Relaxed structures: Ca3SiO5

One point defect at a time was put into Ca3SiO5: O vacancy (site 2 of 9); O vacancy (site 5 of 9); Ca vacancy (site 1 of 3). The perfect cell has 27 atoms. Its lattice was held, and the atoms relaxed.

A neutral O vacancy (site 2 of 9) in Ca3SiO5 (R3m), 27-atom cell, relaxed in PBEsol:
26
Lattice="3.5457 6.1413 0 -3.5457 6.1413 0 0 -4.0942 8.3525" pbc="T T T"
Ca -1.72 9.139 0.093
Ca 1.72 9.139 0.093
Si 0 -0.007 0.182
O 0 4.291 1.325
O 0 0.056 1.843
O -2.218 2.76 2.444
O 2.218 2.76 2.444
Ca -1.611 5.034 2.767
Ca 1.611 5.034 2.767
Ca 0 2.239 2.902
Si 0 8.033 3.031
O 0 4.116 4.16
O 0 8.281 4.722
O -2.193 5.457 4.949
O 2.193 5.457 4.949
O 0 1.609 5.31
Si 0 -0.015 5.566
Ca -1.635 3.261 5.602
Ca 1.635 3.261 5.602
Ca 0 6.016 5.59
O 0 4.139 7.066
O 0 -0.28 7.174
O -2.194 2.781 7.955
O 2.194 2.781 7.955
O 0 6.617 8.035
Ca 0 1.929 8.117

A neutral O vacancy (site 5 of 9) in Ca3SiO5 (R3m), 27-atom cell, relaxed in PBEsol:
26
Lattice="3.5457 6.1413 0 -3.5457 6.1413 0 0 -4.0942 8.3525" pbc="T T T"
Ca -1.744 2.984 0.097
Ca 1.744 2.984 0.097
Si 0 12.117 0.159
O 0 4.086 1.332
O 0 0.077 1.841
O -2.211 2.815 2.433
O 2.211 2.815 2.433
O 0 6.662 2.426
Ca -1.614 5.036 2.761
Ca 1.614 5.036 2.761
Ca 0 2.253 2.875
Si 0 8.196 3.003
O 0 4.113 4.198
O 0 8.229 4.666
O -2.202 5.435 4.966
O 2.202 5.435 4.966
O 0 1.616 5.213
Ca 0 5.984 5.531
Si 0 0.012 5.557
Ca -1.623 3.237 5.632
Ca 1.623 3.237 5.632
O 0 4.288 7.132
O 0 -0.168 7.175
O -2.205 2.736 7.93
O 2.205 2.736 7.93
Ca 0 1.951 8.34

A neutral Ca vacancy (site 1 of 3) in Ca3SiO5 (R3m), 27-atom cell, spin-polarized, relaxed in PBEsol:
26
Lattice="3.5457 6.1413 0 -3.5457 6.1413 0 0 -4.0942 8.3525" pbc="T T T"
Si -3.513 6.122 0.117
Ca 0.013 6.176 0.05
Ca 1.75 9.183 0.05
O -0.124 4.166 1.421
O -0.016 0.009 1.776
O -2.282 2.847 2.429
O -0.061 6.694 2.429
Ca -0.005 2.219 2.724
Ca 1.621 5.036 2.724
Ca -1.741 5.099 2.881
O 2.157 2.849 2.976
Si 0.016 8.179 3.115
O -0.076 4.138 4.033
O 0.204 8.07 4.77
O 0.031 1.544 4.94
O 2.225 5.342 4.94
O -2.213 5.372 5.192
Ca 1.724 3.099 5.372
Si -0.053 0.03 5.583
Ca -1.589 3.148 5.677
Ca 0.025 5.943 5.677
O 0.191 3.984 6.914
O -0.332 0.192 7.178
O -2.129 2.685 7.891
O 2.244 2.799 7.919
O 0.156 6.642 7.891
